Crystal record: V2FeIr9 (P4/mmm)

V2FeIr9 was derived from V2CrCo9 (P4/mmm) by replacing Co by Ir, then replacing Cr by Fe.

Method
The geometry is from r2SCAN (500 eV cutoff) under symmetry constraints. Values from the hybrid HSE06 and PBEsol follow a separate relaxation.

Computing times, on virtual CPUs of a shared AMD EPYC server
Method | k-points | One run
r2SCAN | 8×8×3 | 2.6 min on 1 CPU
PBEsol | 8×8×3 | 94 s on 1 CPU
r2SCAN (second run) | 8×8×3 | 98 s on 1 CPU
HSEsol | 8×8×3 | 3.1 min on 16 CPUs
HSE06 | 8×8×3 | 1.8 min on 16 CPUs
PBEsol+DMFT (w2dynamics) | 10×10×4 | not given
One run is the wall time to compute the 12-atom cell from scratch, at fixed geometry with those k-points, plus any analysis of its bands, orbitals and charges, which differs between methods. DMFT's k-points and times are for primitive cells, which can have fewer atoms, and one run covers its bands and all the iterations of its loop.

r2SCAN tends to overstate a metal's moments. HSE06 tends to make a metal's bands too wide and its moments too large, so a GGA is often nearer to measurement. The density of states is a broadened average over interpolated bands, and can be 20% or more from the value at the Fermi level itself. Bulk V2FeIr9 was computed with parallel spins. At its relaxed geometry under PBEsol, the lower of two antiparallel starts ends about 45 meV per magnetic atom lower, so the moment, gap and stability given are not the ground state's. That test may not hold for r2SCAN, which finds much larger moments.

Structure
The crystal is tetragonal, P4/mmm (No. 123), with a = 3.810 Å, c = 11.432 Å. Its sites are V 2g (0, 0, 0.3298); Fe 1a (0, 0, 0); Ir 1c (1/2, 1/2, 0), 2e (0, 1/2, 1/2), 2h (1/2, 1/2, 0.3344), 4i (0, 1/2, 0.1697).

Stability
At 0 K, PBEsol finds no imaginary vibration at the zone centre.

Properties
Property | Method and value
Formation energy (eV/atom) | r2SCAN gives −0.393, HSE06 gives −0.468, PBEsol gives −0.345
Spin moment per atom (μB) | r2SCAN gives 0.32, HSE06 gives 0.37, PBEsol gives 0.28
Volume per atom (Å³) | r2SCAN gives 13.83, HSE06 gives 13.69, PBEsol gives 13.60
Bulk modulus (GPa) | r2SCAN gives 331, PBEsol gives 341
Density of states within 0.4 eV of E_F (states/eV per atom) | r2SCAN gives 0.64, HSE06 gives 0.43, PBEsol gives 0.77

It has no band gap in r2SCAN, and the states at the Fermi level are mainly Ir d. It has none in HSEsol or HSE06 either. Dynamical mean-field theory (PBEsol+DMFT in w2dynamics; U = 6.6 eV and J = 0.82 eV on Fe d; U = 4.9 eV and J = 0.64 eV on V d) describes the paramagnet at 600 K. Such results depend on U and J. The paramagnet is a bad metal, in which d electrons of Fe scatter too strongly to form quasiparticles, so it has no mass enhancement. It has unscreened d moments of up to 2.1 μB.